Relaxed structures: RbScO2

In RbScO2, every Rb atom was replaced by Na or K. Each began in the structure of RbScO2, and the atoms and the lattice relaxed within its symmetry.

RbScO2 (P63/mmc), relaxed in r2SCAN (VASP):
{"group": "P6_3/mmc", "cell": {"a": 3.259, "c": 12.805}, "sites": [["O", "4f", "1/3", "2/3", 0.5842], ["Rb", "2c", "1/3", "2/3", 0.25], ["Sc", "2a", 0, 0, 0]]}

RbScO2 (P63/mmc), relaxed in PBEsol (VASP):
{"group": "P6_3/mmc", "cell": {"a": 3.239, "c": 12.679}, "sites": [["O", "4f", "1/3", "2/3", 0.5846], ["Rb", "2c", "1/3", "2/3", 0.25], ["Sc", "2a", 0, 0, 0]]}

RbScO2 (P63/mmc), relaxed in WC (Quantum ESPRESSO):
{"group": "P6_3/mmc", "cell": {"a": 3.235, "c": 12.669}, "sites": [["O", "4f", "1/3", "2/3", 0.5846], ["Rb", "2c", "1/3", "2/3", 0.25], ["Sc", "2a", 0, 0, 0]]}

RbScO2 (P63/mmc), relaxed in SCAN (VASP):
{"group": "P6_3/mmc", "cell": {"a": 3.251, "c": 12.774}, "sites": [["O", "4f", "1/3", "2/3", 0.5841], ["Rb", "2c", "1/3", "2/3", 0.25], ["Sc", "2a", 0, 0, 0]]}

NaScO2 (P63/mmc), relaxed in r2SCAN (VASP):
{"group": "P6_3/mmc", "cell": {"a": 3.155, "c": 10.934}, "sites": [["Na", "2c", "1/3", "2/3", 0.25], ["O", "4f", "1/3", "2/3", 0.6017], ["Sc", "2a", 0, 0, 0]]}

NaScO2 (P63/mmc), relaxed in WC (Quantum ESPRESSO):
{"group": "P6_3/mmc", "cell": {"a": 3.144, "c": 10.982}, "sites": [["Na", "2c", "1/3", "2/3", 0.25], ["O", "4f", "1/3", "2/3", 0.6004], ["Sc", "2a", 0, 0, 0]]}

NaScO2 (P63/mmc), relaxed in SCAN (VASP):
{"group": "P6_3/mmc", "cell": {"a": 3.149, "c": 10.888}, "sites": [["Na", "2c", "1/3", "2/3", 0.25], ["O", "4f", "1/3", "2/3", 0.6018], ["Sc", "2a", 0, 0, 0]]}

KScO2 (P63/mmc), relaxed in r2SCAN (VASP):
{"group": "P6_3/mmc", "cell": {"a": 3.22, "c": 12.229}, "sites": [["K", "2c", "1/3", "2/3", 0.25], ["O", "4f", "1/3", "2/3", 0.5892], ["Sc", "2a", 0, 0, 0]]}

KScO2 (P63/mmc), relaxed in WC (Quantum ESPRESSO):
{"group": "P6_3/mmc", "cell": {"a": 3.198, "c": 12.113}, "sites": [["K", "2c", "1/3", "2/3", 0.25], ["O", "4f", "1/3", "2/3", 0.5895], ["Sc", "2a", 0, 0, 0]]}

KScO2 (P63/mmc), relaxed in SCAN (VASP):
{"group": "P6_3/mmc", "cell": {"a": 3.212, "c": 12.203}, "sites": [["K", "2c", "1/3", "2/3", 0.25], ["O", "4f", "1/3", "2/3", 0.5892], ["Sc", "2a", 0, 0, 0]]}

KScO2 (P63/mmc), held on the lattice of RbScO2, relaxed in r2SCAN (VASP):
{"group": "P6_3/mmc", "cell": {"a": 3.26, "c": 12.805}, "sites": [["K", "2c", "1/3", "2/3", 0.25], ["O", "4f", "1/3", "2/3", 0.5864], ["Sc", "2a", 0, 0, 0]]}

KScO2 (P63/mmc), held on the lattice of RbScO2, relaxed in PBEsol (VASP):
{"group": "P6_3/mmc", "cell": {"a": 3.239, "c": 12.679}, "sites": [["K", "2c", "1/3", "2/3", 0.25], ["O", "4f", "1/3", "2/3", 0.5867], ["Sc", "2a", 0, 0, 0]]}

KScO2 (P63/mmc), held on the lattice of RbScO2, relaxed in WC (Quantum ESPRESSO):
{"group": "P6_3/mmc", "cell": {"a": 3.235, "c": 12.669}, "sites": [["K", "2c", "1/3", "2/3", 0.25], ["O", "4f", "1/3", "2/3", 0.5867], ["Sc", "2a", 0, 0, 0]]}

KScO2 (P63/mmc), held on the lattice of RbScO2, relaxed in SCAN (VASP):
{"group": "P6_3/mmc", "cell": {"a": 3.251, "c": 12.774}, "sites": [["K", "2c", "1/3", "2/3", 0.25], ["O", "4f", "1/3", "2/3", 0.5863], ["Sc", "2a", 0, 0, 0]]}
